Pb4SnS5 (Immm)

The starting structure is that of PbS (Fm-3m), with 1/5 of the Pb replaced by Sn in one ordered arrangement.

Method
VASP relaxed the cell in r2SCAN, with PBE PAW potentials (S, Sn_d, Pb_d), a 450 eV cutoff, Gaussian smearing of 0.02 eV. That geometry also served for mBJ (VASP). A copy was also relaxed with LDA (VASP).

Computing times, on virtual CPUs of a shared server
Method | k-points | One run
r2SCAN (VASP) | 6×6×6 | not given
r2SCAN (GPAW) | 6×6×6 | 18 min on 8 CPUs
LDA (VASP) | 6×6×6 | not given
mBJ (VASP) | 6×6×6 | not given
One run is the wall time to compute the 10-atom cell from scratch, at fixed geometry with those k-points, plus any analysis of its bands, orbitals and charges, which differs between methods.

Spin-orbit coupling is left out of the properties listed below, though the crystal holds Pb. The formation energy's elemental references include the S8 molecule.

Structure
data_Pb4SnS5
_symmetry_space_group_name_H-M 'Immm'
_symmetry_Int_Tables_number 71
_cell_length_a 4.202
_cell_length_b 5.947
_cell_length_c 21.018
_cell_angle_alpha 90
_cell_angle_beta 90
_cell_angle_gamma 90
loop_
_atom_site_label
_atom_site_fract_x
_atom_site_fract_y
_atom_site_fract_z
S1 0 0.5 0.2009
S2 0.5 0 0.0965
S3 0 0.5 0
Sn1 0 0 0
Pb1 0 0 0.1988
Pb2 0 0 0.4005

Sn has 6 S at 2.92 to 2.97 Å; Pb has 6 S at 2.96 to 3.01 Å.

Properties
Method | Band gap (eV) | Formation energy (eV/atom) | Volume per atom (Å³)
r2SCAN | 0.36 | −0.617 | 26.26
mBJ | 0.80 | n/a | n/a
LDA | 0.00 | −0.596 | 24.65

In r2SCAN the gap is direct; the valence edge is mainly S p and Pb s; the conduction edge is mainly Pb p and S s.

Stability
At 0 K, the machine-learned potential PET-OMAD-S finds it unstable, with imaginary vibration at the zone centre (down to 70i cm⁻¹).